Crystal record: CaMg3La2Ir4 (C222)

This crystal was derived from Mg2LaPt2 (I4/mmm) by replacing 25% of the Mg by Ca in an ordered pattern, then replacing Pt by Ir.

How was it computed?
Structure relaxed by r2SCAN in our DFT code. Also run on that structure: the hybrid HISS (our DFT code). Relaxed separately: PBEsol (VASP) and the machine-learned potential MACE-MPA-0.

Computing times, on virtual CPUs of a shared AMD EPYC server
Method | k-points | One run
r2SCAN (our DFT code) | 6×6×6 | 1.9 min on 1 CPU
r2SCAN (VASP) | 6×6×6 | not given
PBEsol (VASP) | 6×6×6 | not given
SCAN (VASP) | 6×6×6 | not given
HSE06 (our DFT code) | 6×6×6 | 2.9 min on 8 CPUs
HISS (our DFT code) | 6×6×6 | 3.9 min on 8 CPUs
MACE-MPA-0 | n/a | under 1 s on 1 CPU
One run is the wall time to compute the 10-atom cell from scratch, at fixed geometry with those k-points, plus any analysis of its bands, orbitals and charges, which differs between methods.

HISS tends to make a metal's bands too wide and its moments too large, so a GGA is often nearer to measurement. HISS is a doubly range-separated hybrid on PBE, with exact exchange only at middle range. The density of states is a broadened average over interpolated bands, and can be 20% or more from the value at the Fermi level itself.

What does the calculation predict?
Formation energy (eV/atom): r2SCAN gives −0.461, PBEsol gives −0.349, MACE-MPA-0 gives −0.443
Volume per atom (Å³): r2SCAN gives 21.60, PBEsol gives 21.08, MACE-MPA-0 gives 21.86
Density of states at E_F (states/eV per atom): r2SCAN gives 0.41, PBEsol gives 0.42, HISS gives 0.34

It has no band gap in r2SCAN. It has none in HSE06 or HISS either.

What is known of its stability?
At 0 K, MACE-MPA-0 finds almost no stiffness against one strain.

Where are the atoms?
data_CaMg3La2Ir4
_symmetry_space_group_name_H-M 'C222'
_symmetry_Int_Tables_number 21
_cell_length_a 5.973
_cell_length_b 12.084
_cell_length_c 5.987
_cell_angle_alpha 90
_cell_angle_beta 90
_cell_angle_gamma 90
loop_
_atom_site_label
_atom_site_fract_x
_atom_site_fract_y
_atom_site_fract_z
Ca1 0 0 0.5
Mg1 0 0.5 0
Mg2 0 0.5 0.5
Mg3 0 0 0
La1 0.25 0.75 0.2437
Ir1 0.2642 0.1469 0.2403